Relaxed structures: Mg2AsCl

Biaxial strain was applied to Mg2AsCl in the (0001) plane. Positive strain is tensile. Indices refer to the conventional cell of the ordered crystal (R3m). The atoms and the rest of the lattice relaxed, so that the only stress is the imposed one.

Mg2AsCl (R3m), -3% biaxial strain in the (0001) plane, relaxed in PBEsol (VASP):
{"group": "R3m", "cell": {"a": 4.235, "c": 19.663}, "sites": [["As", "3a", 0, 0, 0.3672], ["Cl", "3a", 0, 0, 0.8745], ["Mg", "3a", 0, 0, 0.0167], ["Mg", "3a", 0, 0, 0.4916]]}

Mg2AsCl (R3m), -1.5% biaxial strain in the (0001) plane, relaxed in PBEsol (VASP):
{"group": "R3m", "cell": {"a": 4.301, "c": 19.261}, "sites": [["As", "3a", 0, 0, 0.6345], ["Cl", "3a", 0, 0, 0.1263], ["Mg", "3a", 0, 0, 0.5069], ["Mg", "3a", 0, 0, 0.9823]]}

Mg2AsCl (R3m), +1.5% biaxial strain in the (0001) plane, relaxed in PBEsol (VASP):
{"group": "R3m", "cell": {"a": 4.432, "c": 18.424}, "sites": [["As", "3a", 0, 0, 0.6373], ["Cl", "3a", 0, 0, 0.1282], ["Mg", "3a", 0, 0, 0.5029], ["Mg", "3a", 0, 0, 0.9816]]}

Mg2AsCl (R3m), +3% biaxial strain in the (0001) plane, relaxed in PBEsol (VASP):
{"group": "R3m", "cell": {"a": 4.497, "c": 17.925}, "sites": [["As", "3a", 0, 0, 0.6387], ["Cl", "3a", 0, 0, 0.1298], ["Mg", "3a", 0, 0, 0.4999], ["Mg", "3a", 0, 0, 0.9816]]}

Mg2AsCl (R3m), +3% biaxial strain in the (0001) plane, other dimensions held, relaxed in PBEsol (VASP):
{"group": "R3m", "cell": {"a": 4.497, "c": 18.859}, "sites": [["As", "3a", 0, 0, 0.6362], ["Cl", "3a", 0, 0, 0.1276], ["Mg", "3a", 0, 0, 0.5046], ["Mg", "3a", 0, 0, 0.9816]]}
